Crystal record: Nb8Sn (I4/mmm)

The starting structure is a calculated one from the Alexandria database (agm005548375).

How was it computed?
We optimised the atoms and lattice with plane-wave r2SCAN in our DFT code, keeping the symmetry. We then ran the hybrid HSE06 (our DFT code) on the result. For comparison we relaxed it with PBEsol (our DFT code) and the machine-learned potential MACE-MPA-0.

Computing times, on virtual CPUs of a shared AMD EPYC server
Method | k-points | One run
r2SCAN (our DFT code) | 9×9×9 | 2.5 min on 1 CPU
r2SCAN (VASP) | 9×9×9 | not given
PBEsol (our DFT code) | 9×9×9 | 48 s on 1 CPU
MS-B86bl (VASP) | 9×9×9 | not given
r2SCAN+SOC (our DFT code) | 9×9×9 | 68 s on 8 CPUs
HSE06 (our DFT code) | 9×9×9 | 3.2 min on 16 CPUs
HSE12 (our DFT code) | 9×9×9 | 3.9 min on 16 CPUs
MACE-MPA-0 | n/a | under 1 s on 1 CPU
One run is the wall time to compute the 9-atom cell from scratch, at fixed geometry with those k-points, plus any analysis of its bands, orbitals and charges, which differs between methods.

HSE06 tends to make a metal's bands too wide and its moments too large, so a GGA is often nearer to measurement. The density of states is a broadened average over interpolated bands, and can be 20% or more from the value at the Fermi level itself.

What does the calculation predict?
Property | r2SCAN | HSE06 | PBEsol | MACE-MPA-0
Formation energy (eV/atom) | −0.052 | n/a | −0.051 | −0.048
Volume per atom (Å³) | 18.46 | n/a | 17.94 | 18.65
Bulk modulus (GPa) | n/a | n/a | 172 | 168
Density of states at E_F (states/eV per atom) | 1.08 | 0.87 | 1.10 | n/a
Shear modulus (GPa) | n/a | n/a | 39 | 36
Debye temperature from elasticity (K) | n/a | n/a | 270 | 259
Highest phonon at Γ (cm⁻¹) | n/a | n/a | 223 | 207

It has no band gap in r2SCAN, and the states at the Fermi level are mainly Nb d. It has none in HSE06 or HSE12 either.

What is known of its stability?
At 0 K, PBEsol finds no imaginary vibration at the zone centre.

Where are the atoms?
The crystal is tetragonal (I4/mmm). Its primitive cell in extended XYZ format, in Å:
9
Lattice="0 0 -3.391 4.9496 -4.9496 -1.6955 -4.9496 -4.9496 1.6955" pbc="T T T"
Nb -1.688 -1.688 -1.695
Nb -3.262 -3.262 0
Nb 1.688 -1.688 -1.695
Nb 3.262 -3.262 -3.391
Nb -1.636 -4.95 -1.695
Nb 1.636 -4.95 -1.695
Nb 0 -6.586 0
Nb 0 -3.314 0
Sn 0 0 0